Relaxed structures: Rh3CuAl4

One point defect at a time was put into Rh3CuAl4: Al vacancy (next to 4 Cu and 4 Rh); Cu vacancy; Al-on-Rh antisite (site 1 of 2). The perfect cell has 32 atoms. Its lattice was held, and the atoms relaxed.

Rh3CuAl4 (Pmmm), relaxed in BEEF-vdW (VASP):
{"group": "Pmmm", "cell": {"a": 2.981, "b": 4.267, "c": 8.577}, "sites": [["Al", "1f", 0.5, 0.5, 0], ["Al", "1h", 0.5, 0.5, 0.5], ["Al", "2s", 0.5, 0, 0.25], ["Cu", "1c", 0, 0, 0.5], ["Rh", "1a", 0, 0, 0], ["Rh", "2r", 0, 0.5, 0.2503]]}

Rh3CuAl4 (Pmmm), relaxed in r2SCAN+D3(BJ)-ATM (our DFT code):
{"group": "Pmmm", "cell": {"a": 2.944, "b": 4.205, "c": 8.449}, "sites": [["Al", "1f", 0.5, 0.5, 0], ["Al", "1h", 0.5, 0.5, 0.5], ["Al", "2s", 0.5, 0, 0.2511], ["Cu", "1c", 0, 0, 0.5], ["Rh", "1a", 0, 0, 0], ["Rh", "2r", 0, 0.5, 0.2503]]}

A neutral Al vacancy (next to 4 Cu and 4 Rh) in Rh3CuAl4 (Pmmm), 32-atom cell, relaxed in r2SCAN (our DFT code):
{"group": "Fmmm", "cell": {"a": 8.434, "b": 11.805, "c": 16.948}, "sites": [["Al", "4a", 0, 0, 0], ["Al", "8c", 0, 0.25, 0.25], ["Al", "8h", 0, 0.2479, 0], ["Al", "8i", 0, 0, 0.2509], ["Al", "16j", 0.25, 0.25, 0.1235], ["Al", "16n", 0.247, 0, 0.3738], ["Cu", "16o", 0.2356, 0.1171, 0.5], ["Rh", "16k", 0.25, 0.1253, 0.25], ["Rh", "16m", 0, 0.1243, 0.1235], ["Rh", "16m", 0, 0.1274, 0.3759]]}

A neutral Al vacancy (next to 4 Cu and 4 Rh) in Rh3CuAl4 (Pmmm), 32-atom cell, relaxed in PBEsol (our DFT code):
{"group": "Fmmm", "cell": {"a": 8.425, "b": 11.77, "c": 16.929}, "sites": [["Al", "4a", 0, 0, 0], ["Al", "8c", 0, 0.25, 0.25], ["Al", "8h", 0, 0.2473, 0], ["Al", "8i", 0, 0, 0.251], ["Al", "16j", 0.25, 0.25, 0.1233], ["Al", "16n", 0.2469, 0, 0.3739], ["Cu", "16o", 0.2326, 0.1156, 0.5], ["Rh", "16k", 0.25, 0.1253, 0.25], ["Rh", "16m", 0, 0.1243, 0.1237], ["Rh", "16m", 0, 0.1275, 0.3759]]}

A neutral Al vacancy (next to 4 Cu and 4 Rh) in Rh3CuAl4 (Pmmm), 32-atom cell, relaxed in BEEF-vdW (VASP):
{"group": "Fmmm", "cell": {"a": 8.535, "b": 11.924, "c": 17.155}, "sites": [["Al", "4a", 0, 0, 0], ["Al", "8c", 0, 0.25, 0.25], ["Al", "8h", 0, 0.2467, 0], ["Al", "8i", 0, 0, 0.2509], ["Al", "16j", 0.25, 0.25, 0.1237], ["Al", "16n", 0.2473, 0, 0.3734], ["Cu", "16o", 0.2327, 0.1161, 0.5], ["Rh", "16k", 0.25, 0.1254, 0.25], ["Rh", "16m", 0, 0.1242, 0.1236], ["Rh", "16m", 0, 0.1276, 0.3758]]}

A neutral Al vacancy (next to 4 Cu and 4 Rh) in Rh3CuAl4 (Pmmm), 32-atom cell, relaxed in r2SCAN+D3(BJ)-ATM (our DFT code):
{"group": "Fmmm", "cell": {"a": 8.41, "b": 11.775, "c": 16.898}, "sites": [["Al", "4a", 0, 0, 0], ["Al", "8c", 0, 0.25, 0.25], ["Al", "8h", 0, 0.2478, 0], ["Al", "8i", 0, 0, 0.251], ["Al", "16j", 0.25, 0.25, 0.1233], ["Al", "16n", 0.247, 0, 0.374], ["Cu", "16o", 0.2354, 0.117, 0.5], ["Rh", "16k", 0.25, 0.1253, 0.25], ["Rh", "16m", 0, 0.1243, 0.1235], ["Rh", "16m", 0, 0.1272, 0.3761]]}

A neutral Cu vacancy in Rh3CuAl4 (Pmmm), 32-atom cell, relaxed in r2SCAN (our DFT code):
{"group": "Fmmm", "cell": {"a": 8.434, "b": 11.805, "c": 16.948}, "sites": [["Al", "16k", 0.25, 0.1259, 0.25], ["Al", "16m", 0, 0.1224, 0.3775], ["Al", "16m", 0, 0.1245, 0.126], ["Al", "16o", 0.2412, 0.1202, 0.5], ["Cu", "4a", 0, 0, 0], ["Cu", "8h", 0, 0.2437, 0], ["Rh", "8c", 0, 0.25, 0.25], ["Rh", "8i", 0, 0, 0.251], ["Rh", "16j", 0.25, 0.25, 0.1224], ["Rh", "16n", 0.2485, 0, 0.1253]]}

A neutral Cu vacancy in Rh3CuAl4 (Pmmm), 32-atom cell, relaxed in PBEsol (our DFT code):
{"group": "Fmmm", "cell": {"a": 8.425, "b": 11.77, "c": 16.929}, "sites": [["Al", "16k", 0.25, 0.1259, 0.25], ["Al", "16m", 0, 0.1223, 0.3777], ["Al", "16m", 0, 0.1246, 0.1259], ["Al", "16o", 0.2402, 0.12, 0.5], ["Cu", "4a", 0, 0, 0], ["Cu", "8h", 0, 0.243, 0], ["Rh", "8c", 0, 0.25, 0.25], ["Rh", "8i", 0, 0, 0.251], ["Rh", "16j", 0.25, 0.25, 0.1226], ["Rh", "16n", 0.2484, 0, 0.1256]]}

A neutral Cu vacancy in Rh3CuAl4 (Pmmm), 32-atom cell, relaxed in BEEF-vdW (VASP):
{"group": "Fmmm", "cell": {"a": 8.535, "b": 11.924, "c": 17.155}, "sites": [["Al", "16k", 0.25, 0.126, 0.25], ["Al", "16m", 0, 0.1223, 0.3776], ["Al", "16m", 0, 0.1246, 0.1263], ["Al", "16o", 0.239, 0.1196, 0.5], ["Cu", "4a", 0, 0, 0], ["Cu", "8h", 0, 0.2433, 0], ["Rh", "8c", 0, 0.25, 0.25], ["Rh", "8i", 0, 0, 0.2509], ["Rh", "16j", 0.25, 0.25, 0.1224], ["Rh", "16n", 0.2487, 0, 0.1253]]}

A neutral Cu vacancy in Rh3CuAl4 (Pmmm), 32-atom cell, relaxed in r2SCAN+D3(BJ)-ATM (our DFT code):
{"group": "Fmmm", "cell": {"a": 8.41, "b": 11.775, "c": 16.898}, "sites": [["Al", "16k", 0.25, 0.1259, 0.25], ["Al", "16m", 0, 0.1223, 0.3778], ["Al", "16m", 0, 0.1246, 0.1259], ["Al", "16o", 0.2408, 0.1201, 0.5], ["Cu", "4a", 0, 0, 0], ["Cu", "8h", 0, 0.2439, 0], ["Rh", "8c", 0, 0.25, 0.25], ["Rh", "8i", 0, 0, 0.2511], ["Rh", "16j", 0.25, 0.25, 0.1225], ["Rh", "16n", 0.2483, 0, 0.1253]]}

A neutral Al-on-Rh antisite (site 1 of 2) in Rh3CuAl4 (Pmmm), 32-atom cell, relaxed in r2SCAN (our DFT code):
{"group": "Fmmm", "cell": {"a": 8.434, "b": 11.805, "c": 16.948}, "sites": [["Al", "4a", 0, 0, 0], ["Al", "16k", 0.25, 0.1245, 0.25], ["Al", "16m", 0, 0.1252, 0.3747], ["Al", "16m", 0, 0.1277, 0.131], ["Al", "16o", 0.2376, 0.1292, 0.5], ["Cu", "8c", 0, 0.25, 0.25], ["Cu", "8i", 0, 0, 0.251], ["Rh", "4b", 0, 0, 0.5], ["Rh", "8h", 0, 0.2376, 0], ["Rh", "16j", 0.25, 0.25, 0.1248], ["Rh", "16n", 0.2469, 0, 0.1223]]}

A neutral Al-on-Rh antisite (site 1 of 2) in Rh3CuAl4 (Pmmm), 32-atom cell, relaxed in PBEsol (our DFT code):
{"group": "Fmmm", "cell": {"a": 8.425, "b": 11.77, "c": 16.929}, "sites": [["Al", "4a", 0, 0, 0], ["Al", "16k", 0.25, 0.1245, 0.25], ["Al", "16m", 0, 0.1254, 0.3748], ["Al", "16m", 0, 0.1275, 0.1312], ["Al", "16o", 0.2373, 0.1292, 0.5], ["Cu", "8c", 0, 0.25, 0.25], ["Cu", "8i", 0, 0, 0.2512], ["Rh", "4b", 0, 0, 0.5], ["Rh", "8h", 0, 0.2371, 0], ["Rh", "16j", 0.25, 0.25, 0.1247], ["Rh", "16n", 0.2475, 0, 0.1224]]}

A neutral Al-on-Rh antisite (site 1 of 2) in Rh3CuAl4 (Pmmm), 32-atom cell, relaxed in BEEF-vdW (VASP):
{"group": "Fmmm", "cell": {"a": 8.535, "b": 11.924, "c": 17.155}, "sites": [["Al", "4a", 0, 0, 0], ["Al", "16k", 0.25, 0.1243, 0.25], ["Al", "16m", 0, 0.1255, 0.3753], ["Al", "16m", 0, 0.1273, 0.131], ["Al", "16o", 0.237, 0.1292, 0.5], ["Cu", "8c", 0, 0.25, 0.25], ["Cu", "8i", 0, 0, 0.2517], ["Rh", "4b", 0, 0, 0.5], ["Rh", "8h", 0, 0.2359, 0], ["Rh", "16j", 0.25, 0.25, 0.125], ["Rh", "16n", 0.247, 0, 0.1223]]}

A neutral Al-on-Rh antisite (site 1 of 2) in Rh3CuAl4 (Pmmm), 32-atom cell, relaxed in r2SCAN+D3(BJ)-ATM (our DFT code):
{"group": "Fmmm", "cell": {"a": 8.41, "b": 11.775, "c": 16.898}, "sites": [["Al", "4a", 0, 0, 0], ["Al", "16k", 0.25, 0.1245, 0.25], ["Al", "16m", 0, 0.1252, 0.3746], ["Al", "16m", 0, 0.1276, 0.131], ["Al", "16o", 0.2378, 0.1291, 0.5], ["Cu", "8c", 0, 0.25, 0.25], ["Cu", "8i", 0, 0, 0.2509], ["Rh", "4b", 0, 0, 0.5], ["Rh", "8h", 0, 0.2379, 0], ["Rh", "16j", 0.25, 0.25, 0.1248], ["Rh", "16n", 0.2469, 0, 0.1224]]}
